Relaxed structures from a DFT study of Ce on Mo's site in MoS2 (P63/mmc)

They can include metastable forms and reference structures, such as a clean host or a free molecule. Learned potentials proposed many of the starting structures, and made any amorphous part.

A periodic cell (CeMo17S36, charge +2), relaxed in HSE06:
54
Lattice="9.5196 0 0 4.7598 8.2442 0 0 0 12.4361" pbc="T T T"
S 1.79 0.796 1.497
S 7.739 0.8 1.495
S 9.521 3.879 1.536
S 7.988 6.422 1.547
S 4.76 0.918 1.578
S 3.202 3.676 1.605
S 6.369 3.665 1.598
S 11.086 6.406 1.567
S 4.777 6.452 1.586
Mo 3.229 1.834 3.122
Mo 6.279 1.822 3.12
Ce 9.529 1.783 3.096
Mo 4.786 4.617 3.115
Mo 11.12 4.637 3.129
Mo 7.931 4.679 3.125
Mo 6.453 7.258 3.101
Mo 9.524 7.333 3.119
Mo 12.629 7.263 3.102
S 3.206 3.687 4.637
S 6.362 3.672 4.639
S 4.775 6.463 4.63
S 1.782 0.808 4.718
S 7.747 0.815 4.72
S 4.758 0.922 4.66
S 9.519 3.853 4.7
S 7.972 6.436 4.689
S 11.098 6.423 4.669
S 3.189 1.839 7.794
S 6.359 1.837 7.795
S 9.532 1.839 7.794
S 4.772 4.585 7.792
S 7.949 4.588 7.793
S 11.118 4.586 7.792
S 6.361 7.337 7.794
S 9.533 7.338 7.795
S 12.707 7.338 7.793
Mo 1.606 0.929 9.32
Mo 4.778 0.93 9.323
Mo 7.951 0.93 9.321
Mo 3.191 3.678 9.319
Mo 6.366 3.677 9.317
Mo 9.538 3.678 9.321
Mo 4.778 6.427 9.318
Mo 7.951 6.426 9.319
Mo 11.125 6.425 9.317
S 3.183 1.842 10.849
S 6.36 1.844 10.849
S 9.533 1.842 10.849
S 4.772 4.592 10.845
S 7.942 4.591 10.846
S 11.121 4.592 10.847
S 6.359 7.338 10.846
S 9.534 7.336 10.847
S 12.704 7.336 10.846

A periodic cell (CeMo17S36), relaxed in HSE06:
54
Lattice="9.5196 0 0 4.7598 8.2442 0 0 0 12.4361" pbc="T T T"
S 1.778 0.807 1.486
S 7.759 0.819 1.49
S 4.77 0.897 1.538
S 9.52 3.886 1.488
S 7.951 6.425 1.545
S 11.092 6.436 1.54
S 3.151 3.654 1.594
S 6.352 3.666 1.59
S 4.761 6.418 1.59
Mo 3.26 1.78 3.106
Mo 6.273 1.806 3.106
Ce 9.523 1.831 3.101
Mo 4.75 4.573 3.106
Mo 7.911 4.663 3.106
Mo 11.103 4.681 3.106
Mo 6.405 7.267 3.106
Mo 9.519 7.329 3.106
Mo 12.636 7.28 3.106
S 3.151 3.654 4.618
S 6.353 3.666 4.621
S 4.761 6.418 4.622
S 1.775 0.809 4.722
S 7.763 0.82 4.718
S 4.771 0.896 4.675
S 9.52 3.881 4.722
S 7.951 6.424 4.667
S 11.093 6.435 4.672
S 3.175 1.833 7.791
S 6.347 1.833 7.79
S 9.521 1.833 7.79
S 4.76 4.58 7.789
S 7.932 4.58 7.791
S 11.108 4.581 7.79
S 6.346 7.328 7.792
S 9.521 7.33 7.791
S 12.694 7.329 7.79
Mo 1.591 0.92 9.324
Mo 4.765 0.921 9.324
Mo 7.938 0.921 9.324
Mo 3.178 3.668 9.324
Mo 6.35 3.668 9.324
Mo 9.524 3.669 9.323
Mo 4.764 6.416 9.323
Mo 7.937 6.417 9.324
Mo 11.111 6.417 9.323
S 3.175 1.834 10.858
S 6.347 1.833 10.858
S 9.52 1.833 10.858
S 4.76 4.581 10.858
S 7.932 4.581 10.856
S 11.108 4.582 10.856
S 6.346 7.328 10.857
S 9.521 7.329 10.857
S 12.694 7.329 10.857

A periodic cell (CeMo17S36, charge +1, net moment 1 μB), relaxed in DD-RSH-CAM:
54
Lattice="9.5196 0 0 4.7598 8.2442 0 0 0 12.4361" pbc="T T T"
S 1.767 0.813 1.492
S 7.744 0.808 1.489
S 9.519 3.868 1.501
S 7.959 6.423 1.549
S 4.757 0.907 1.564
S 3.184 3.669 1.593
S 6.362 3.66 1.589
S 4.764 6.432 1.587
S 11.089 6.413 1.562
Mo 3.224 1.81 3.106
Mo 6.272 1.812 3.11
Ce 9.503 1.811 3.1
Mo 4.771 4.588 3.106
Mo 11.107 4.634 3.107
Mo 7.927 4.662 3.11
Mo 6.416 7.279 3.101
Mo 9.514 7.327 3.107
Mo 12.632 7.275 3.101
S 3.181 3.675 4.62
S 6.36 3.664 4.627
S 4.762 6.436 4.621
S 11.092 6.417 4.649
S 1.764 0.817 4.714
S 7.746 0.814 4.719
S 4.754 0.909 4.651
S 9.518 3.863 4.71
S 7.955 6.429 4.664
S 3.176 1.83 7.794
S 6.347 1.83 7.794
S 9.521 1.831 7.793
S 4.761 4.578 7.793
S 7.935 4.579 7.793
S 11.107 4.578 7.792
S 6.348 7.327 7.795
S 9.52 7.329 7.794
S 12.695 7.328 7.793
Mo 1.593 0.921 9.325
Mo 4.765 0.921 9.326
Mo 7.938 0.921 9.324
Mo 3.179 3.669 9.323
Mo 6.352 3.669 9.324
Mo 9.525 3.67 9.323
Mo 4.765 6.418 9.323
Mo 7.939 6.417 9.323
Mo 11.112 6.417 9.322
S 3.172 1.835 10.855
S 6.347 1.835 10.855
S 9.519 1.835 10.854
S 4.758 4.583 10.854
S 7.933 4.583 10.852
S 11.106 4.584 10.853
S 6.346 7.331 10.854
S 9.521 7.329 10.853
S 12.691 7.33 10.853

A periodic cell (CeMo17S36), relaxed in DD-RSH-CAM:
54
Lattice="9.5196 0 0 4.7598 8.2442 0 0 0 12.4361" pbc="T T T"
S 1.767 0.815 1.495
S 7.747 0.811 1.486
S 9.523 3.871 1.497
S 4.758 0.909 1.568
S 3.175 3.668 1.591
S 6.358 3.668 1.592
S 4.766 6.425 1.592
S 7.951 6.424 1.561
S 11.096 6.419 1.566
Mo 3.215 1.808 3.106
Mo 6.288 1.808 3.105
Ce 9.501 1.817 3.096
Mo 4.761 4.582 3.106
Mo 7.931 4.645 3.105
Mo 11.105 4.63 3.105
Mo 6.401 7.292 3.106
Mo 9.517 7.327 3.107
Mo 12.641 7.288 3.107
S 4.76 0.909 4.646
S 3.175 3.668 4.62
S 6.358 3.668 4.619
S 4.766 6.426 4.62
S 11.096 6.418 4.646
S 1.759 0.819 4.71
S 7.755 0.814 4.72
S 9.521 3.864 4.708
S 7.951 6.423 4.651
S 3.175 1.83 7.79
S 6.348 1.831 7.79
S 9.522 1.831 7.792
S 4.761 4.579 7.791
S 7.934 4.579 7.791
S 11.108 4.58 7.79
S 6.349 7.329 7.793
S 9.522 7.329 7.791
S 12.694 7.328 7.79
Mo 1.592 0.921 9.326
Mo 4.765 0.921 9.324
Mo 7.938 0.921 9.324
Mo 3.178 3.669 9.324
Mo 6.351 3.668 9.325
Mo 9.525 3.67 9.323
Mo 4.765 6.417 9.324
Mo 7.938 6.417 9.324
Mo 11.111 6.417 9.324
S 3.174 1.834 10.86
S 6.346 1.833 10.859
S 9.52 1.835 10.857
S 4.759 4.582 10.858
S 7.934 4.582 10.856
S 11.105 4.583 10.858
S 6.346 7.33 10.858
S 9.521 7.331 10.858
S 12.693 7.331 10.858

A periodic cell (CeMo17S36, charge -1, net moment 1 μB), relaxed in DD-RSH-CAM:
54
Lattice="9.5196 0 0 4.7598 8.2442 0 0 0 12.4361" pbc="T T T"
S 1.765 0.82 1.483
S 7.749 0.813 1.478
S 9.523 3.867 1.486
S 4.759 0.908 1.56
S 3.177 3.669 1.59
S 6.356 3.668 1.589
S 4.765 6.424 1.589
S 7.949 6.423 1.56
S 11.095 6.419 1.56
Mo 3.219 1.811 3.106
Mo 6.286 1.813 3.105
Ce 9.504 1.818 3.1
Mo 4.764 4.584 3.106
Mo 7.928 4.641 3.105
Mo 11.108 4.632 3.106
Mo 6.396 7.292 3.105
Mo 9.518 7.328 3.106
Mo 12.644 7.285 3.106
S 3.177 3.669 4.621
S 6.356 3.667 4.622
S 4.766 6.424 4.623
S 1.76 0.821 4.723
S 7.754 0.814 4.73
S 4.759 0.907 4.652
S 9.523 3.862 4.722
S 7.949 6.422 4.652
S 11.096 6.418 4.652
S 3.175 1.833 7.789
S 6.347 1.833 7.789
S 9.521 1.833 7.789
S 4.761 4.581 7.788
S 7.933 4.58 7.79
S 11.108 4.581 7.788
S 6.347 7.329 7.79
S 9.521 7.33 7.789
S 12.694 7.329 7.788
Mo 1.592 0.92 9.325
Mo 4.764 0.921 9.324
Mo 7.938 0.921 9.324
Mo 3.179 3.669 9.324
Mo 6.35 3.668 9.324
Mo 9.524 3.669 9.324
Mo 4.764 6.415 9.324
Mo 7.937 6.416 9.324
Mo 11.111 6.417 9.324
S 3.175 1.833 10.86
S 6.347 1.833 10.86
S 9.521 1.834 10.859
S 4.761 4.581 10.861
S 7.933 4.581 10.858
S 11.108 4.582 10.859
S 6.346 7.329 10.859
S 9.521 7.329 10.859
S 12.694 7.329 10.859

A periodic cell (CeMo17S36, charge -2), relaxed in DD-RSH-CAM:
54
Lattice="9.5196 0 0 4.7598 8.2442 0 0 0 12.4361" pbc="T T T"
S 1.759 0.811 1.47
S 7.751 0.804 1.469
S 9.521 3.834 1.473
S 4.758 0.891 1.556
S 3.172 3.652 1.594
S 6.348 3.653 1.589
S 4.761 6.407 1.593
S 7.941 6.4 1.568
S 11.092 6.4 1.558
Mo 3.22 1.794 3.109
Mo 6.282 1.801 3.108
Ce 9.506 1.802 3.108
Mo 4.76 4.569 3.109
Mo 7.923 4.61 3.108
Mo 11.104 4.612 3.108
Mo 6.387 7.28 3.109
Mo 9.516 7.31 3.109
Mo 12.641 7.269 3.109
S 3.172 3.652 4.624
S 6.349 3.652 4.627
S 4.761 6.407 4.626
S 7.941 6.399 4.65
S 1.759 0.811 4.748
S 7.753 0.802 4.748
S 4.758 0.889 4.662
S 9.521 3.834 4.745
S 11.093 6.399 4.659
S 3.174 1.819 7.791
S 6.346 1.819 7.791
S 9.52 1.819 7.79
S 4.759 4.568 7.787
S 7.931 4.566 7.791
S 11.107 4.567 7.79
S 6.345 7.314 7.792
S 9.518 7.315 7.791
S 12.693 7.316 7.79
Mo 1.591 0.905 9.327
Mo 4.763 0.906 9.328
Mo 7.936 0.906 9.327
Mo 3.178 3.655 9.327
Mo 6.347 3.654 9.327
Mo 9.523 3.654 9.328
Mo 4.762 6.4 9.327
Mo 7.935 6.401 9.327
Mo 11.11 6.402 9.327
S 3.173 1.819 10.865
S 6.347 1.818 10.865
S 9.52 1.818 10.864
S 4.76 4.566 10.868
S 7.931 4.565 10.863
S 11.107 4.567 10.864
S 6.345 7.313 10.863
S 9.519 7.313 10.864
S 12.693 7.314 10.863

A periodic cell (CeMo17S36, charge +2), relaxed in DD-RSH-CAM:
54
Lattice="9.5196 0 0 4.7598 8.2442 0 0 0 12.4361" pbc="T T T"
S 1.789 0.797 1.494
S 7.742 0.8 1.492
S 9.521 3.878 1.534
S 7.988 6.422 1.548
S 4.761 0.919 1.58
S 3.201 3.675 1.606
S 6.368 3.666 1.598
S 11.087 6.406 1.568
S 4.777 6.452 1.586
Mo 3.226 1.832 3.122
Mo 6.284 1.821 3.119
Ce 9.529 1.784 3.098
Mo 4.784 4.616 3.115
Mo 11.117 4.636 3.13
Mo 7.932 4.676 3.124
Mo 6.452 7.261 3.101
Mo 9.524 7.333 3.119
Mo 12.631 7.266 3.101
S 3.205 3.687 4.636
S 6.362 3.672 4.638
S 4.776 6.463 4.63
S 1.782 0.808 4.721
S 7.749 0.816 4.723
S 4.76 0.922 4.658
S 9.52 3.851 4.703
S 7.972 6.436 4.687
S 11.099 6.425 4.668
S 3.188 1.839 7.794
S 6.359 1.837 7.795
S 9.532 1.839 7.795
S 4.772 4.585 7.793
S 7.949 4.587 7.793
S 11.117 4.586 7.792
S 6.36 7.337 7.794
S 9.533 7.338 7.796
S 12.707 7.339 7.793
Mo 1.606 0.93 9.32
Mo 4.778 0.93 9.322
Mo 7.952 0.93 9.322
Mo 3.191 3.678 9.319
Mo 6.366 3.677 9.317
Mo 9.538 3.678 9.321
Mo 4.778 6.427 9.317
Mo 7.951 6.426 9.319
Mo 11.126 6.425 9.317
S 3.183 1.841 10.849
S 6.36 1.844 10.849
S 9.533 1.841 10.849
S 4.772 4.592 10.845
S 7.942 4.59 10.845
S 11.121 4.592 10.847
S 6.359 7.338 10.846
S 9.534 7.336 10.846
S 12.704 7.336 10.846

A periodic cell (CeMo17S36), relaxed in DD-RSH-CAM:
54
Lattice="9.5196 0 0 4.7598 8.2442 0 0 0 12.4361" pbc="T T T"
S 1.778 0.809 1.484
S 7.759 0.819 1.487
S 4.771 0.898 1.538
S 9.521 3.884 1.486
S 7.95 6.424 1.549
S 11.093 6.436 1.541
S 3.151 3.654 1.595
S 6.352 3.667 1.592
S 4.761 6.419 1.592
Mo 3.258 1.779 3.107
Mo 6.276 1.804 3.105
Ce 9.521 1.829 3.102
Mo 4.747 4.572 3.106
Mo 7.915 4.657 3.105
Mo 11.101 4.68 3.106
Mo 6.404 7.273 3.106
Mo 9.519 7.329 3.106
Mo 12.635 7.283 3.106
S 3.151 3.654 4.618
S 6.353 3.666 4.62
S 4.762 6.419 4.62
S 1.775 0.811 4.724
S 7.763 0.82 4.722
S 4.772 0.897 4.675
S 9.521 3.88 4.723
S 7.95 6.423 4.663
S 11.094 6.435 4.671
S 3.175 1.832 7.791
S 6.347 1.832 7.791
S 9.521 1.832 7.79
S 4.76 4.58 7.79
S 7.932 4.58 7.792
S 11.108 4.58 7.791
S 6.346 7.328 7.792
S 9.521 7.329 7.791
S 12.694 7.329 7.791
Mo 1.591 0.921 9.325
Mo 4.765 0.921 9.324
Mo 7.938 0.921 9.324
Mo 3.178 3.669 9.324
Mo 6.35 3.669 9.324
Mo 9.525 3.669 9.323
Mo 4.764 6.416 9.323
Mo 7.937 6.417 9.324
Mo 11.111 6.417 9.323
S 3.174 1.834 10.857
S 6.347 1.833 10.857
S 9.52 1.834 10.857
S 4.76 4.581 10.858
S 7.932 4.581 10.855
S 11.107 4.582 10.856
S 6.345 7.328 10.856
S 9.521 7.329 10.856
S 12.694 7.329 10.856
